Trigonal BaBeAsH from first principles

This crystal was modelled from SrBeAsH (P3m1) by replacing Sr by Ba.

Structure relaxed by r2SCAN in the program VASP. Relaxed separately: the hybrid HSE06 (VASP) and PBEsol (Quantum ESPRESSO).

Computing times, on virtual CPUs of a shared Intel Xeon server
Method | k-points | One run
r2SCAN (VASP) | 9×9×7 | not given
PBEsol (Quantum ESPRESSO) | 9×9×7 | 70 s on 1 CPU
GLLB-SC (GPAW) | 9×9×7 | not given
DSH (VASP) | 5×5×4 | not given
HSE06 (VASP) | 5×5×4 | not given
RPA@r2SCAN (VASP) | n/a | not given
One run is the wall time to compute the 4-atom cell from scratch, at fixed geometry with those k-points, plus any analysis of its bands, orbitals and charges, which differs between methods. One run of DSH (VASP) leaves out the run for its permittivity. Semilocal runs correct the energies, forces and stresses of HSE06 (VASP) for a coarse k-mesh, and a single run's time leaves them out. The RPA's time for a cell covers about twenty starts of its program, on the primitive cell and several k-meshes, which count as one run.

A mobility here is the drift mobility that phonons alone allow, with no impurities, defects or alloy disorder; a Hall mobility can be 0.6 to 2 times that. It is from the Boltzmann equation at the r2SCAN geometry, with bands fitted to a separate HSE06 run and spin–orbit coupling added. The phonons and couplings are PBEsol's, as the program for them takes no meta-GGA. The phonons are adjusted to match the speeds of sound and zone-centre vibrations of r2SCAN (VASP), and PBEsol's permittivity is lowered by a rule tuned to measured ones. In tests with r2SCAN the mobility was 0.7 to 1.2 times the highest measured one for the purest crystals (Si, Ge, GaAs and InP). Across 33 crystals this ratio was typically 1.3, as it was with PBEsol, and between 0.8 and 5 in four cases out of five. A change of under about 10% can be numerical. The HSE06 k-mesh is coarse, which can put its gap about 0.05 eV off.

Trigonal, P3m1 (No. 156), with a = 4.129 Å, c = 5.017 Å
H 1b (1/3, 2/3, 0.144)
Be 1b (1/3, 2/3, 0.432)
As 1c (2/3, 1/3, 0.519)
Ba 1a (0, 0, 0.993)

Property | r2SCAN | HSE06 | PBEsol
Band gap (eV) | 1.80 | 2.13 | 1.39
Formation energy (eV/atom) | −0.834 | −0.800 | −0.729
Volume per atom (Å³) | 18.52 | 18.26 | 17.85
Electron mobility at 300 K (mean over directions), in cm²/(V s) | 40.3 | n/a | n/a

In r2SCAN the gap is indirect; the valence edge is mainly As p and H s; the conduction edge is mainly Be p and Ba d. GLLB-SC in the program GPAW disagrees on the band gap, giving 2.84 eV.

At 0 K, r2SCAN finds no imaginary vibration at the zone centre. The RPA's numerical error is about 5 meV per atom in a crystal with a clear gap and 15 in one without, or at times three times that, so it doesn't resolve smaller differences. In RPA@r2SCAN (VASP), at the r2SCAN geometry, this crystal's formation energy from the elements is −0.836 eV/atom.